Magnetic moments of RbCdFeF6 (Imma)

The starting structure is that of CsZnNiF6 (Imma), with Ni replaced by Fe, Cs replaced by Rb, and Zn replaced by Cd.

VASP relaxed the atoms and the lattice in PBE+U, with PBE PAW potentials (F, Fe_pv, Rb_sv, Cd), a 520 eV cutoff, Gaussian smearing of 0.05 eV, U = 5.3 eV on Fe d and 4×4×4 k-points along the computed cell's own vectors. r2SCAN was run once at that geometry, with no U, from the same starting spins. The spins are collinear and spin–orbit coupling is left out, so no moment has an orbital part. An atom's moment is the part within a sphere round it, so the atoms' moments needn't add up to the cell's. In a test, such moments on V to Ni lay typically 0.2 to 0.4 μB from measured ordered moments. In a test, a search of spin orders like the one below ended with antiparallel spins for three in four known antiferromagnets, and with parallel ones for seven in eight ferromagnets.

Computing times, on virtual CPUs of a shared server
Method | k-points | Work | Runs | Total CPU time
PBE+U (VASP) | 4×4×4 | 1 cell of 18 atoms, relaxed | 5 | 2.8 h
r2SCAN (VASP) | 4×4×4 | 1 cell of 18 atoms, fixed geometry | 1 | 1.8 h
A total includes any relaxation, mostly from another method's geometry, and further runs for band edges, spin states, other properties or references, whose cells and meshes can differ.

The PBE+U formation energy is against the pure elements, each relaxed by the same method but with no U on Fe. It includes the fitted corrections of Wang et al. (2021) that the Materials Project uses: −0.462 eV for each F and −2.256 eV for each Fe. In a test on known compounds, such values lay typically 0.05 eV per atom from measured enthalpies, and over 0.18 in one case of ten. It doesn't show whether the crystal is stable against other compounds.

Net spin moment of the 18-atom cell: PBE+U gives 0.00 μB, r2SCAN gives 0.00 μB
Formation energy: PBE+U gives −2.726 eV/atom
Volume: PBE+U gives 17.65 Å³ per atom

In PBE+U the state given has antiparallel spins that cancel, and a gap at the computed k-points. Its spins started with sizes of 5 μB on Fe. The crystal was first relaxed from a start with parallel spins, and one other pattern of signs was then tried at that geometry. That lay 44 meV per atom of Fe below the first state, so it was relaxed in its turn and is the one given. The first had parallel spins, with a net moment of 10.00 μB for this cell. An order that wasn't tried may lie lower. The relaxation kept the symmetry of the atoms and their starting spins. Any distortions of under 0.02 Å were then averaged out.

The crystal is orthorhombic (Imma). Its 18-atom cell in JSON:
{"lattice_angstrom": [[-3.8269, 3.876, 5.3533], [3.8269, -3.876, 5.3533], [3.8269, 3.876, -5.3533]], "species": ["F", "F", "F", "F", "F", "F", "F", "F", "F", "F", "F", "F", "Fe", "Fe", "Rb", "Rb", "Cd", "Cd"], "fractional": [[0.7693, 0.0193, 0.75], [0.3962, 0.6462, 0.75], [0.8572, 0.6923, 0.8049], [0.3874, 0.0523, 0.6951], [0.8572, 0.0523, 0.1649], [0.3874, 0.6923, 0.3351], [0.2307, 0.9807, 0.25], [0.6038, 0.3538, 0.25], [0.1428, 0.3077, 0.1951], [0.6126, 0.9477, 0.3049], [0.1428, 0.9477, 0.8351], [0.6126, 0.3077, 0.6649], [0.5, 0.0, 0.5], [0.0, 0.0, 0.0], [0.8808, 0.6308, 0.25], [0.1192, 0.3692, 0.75], [0.5, 0.0, 0.0], [0.5, 0.5, 0.5]]}

Spin moments in μB, in the same order of atoms:
PBE+U: 0.00 0.00 −0.08 0.08 −0.08 0.08 0.00 0.00 −0.08 0.08 −0.08 0.08 4.41 −4.41 0.00 0.00 0.00 0.00
r2SCAN: 0.00 0.00 −0.10 0.10 −0.10 0.10 0.00 0.00 −0.10 0.10 −0.10 0.10 4.26 −4.26 0.00 0.00 0.00 0.00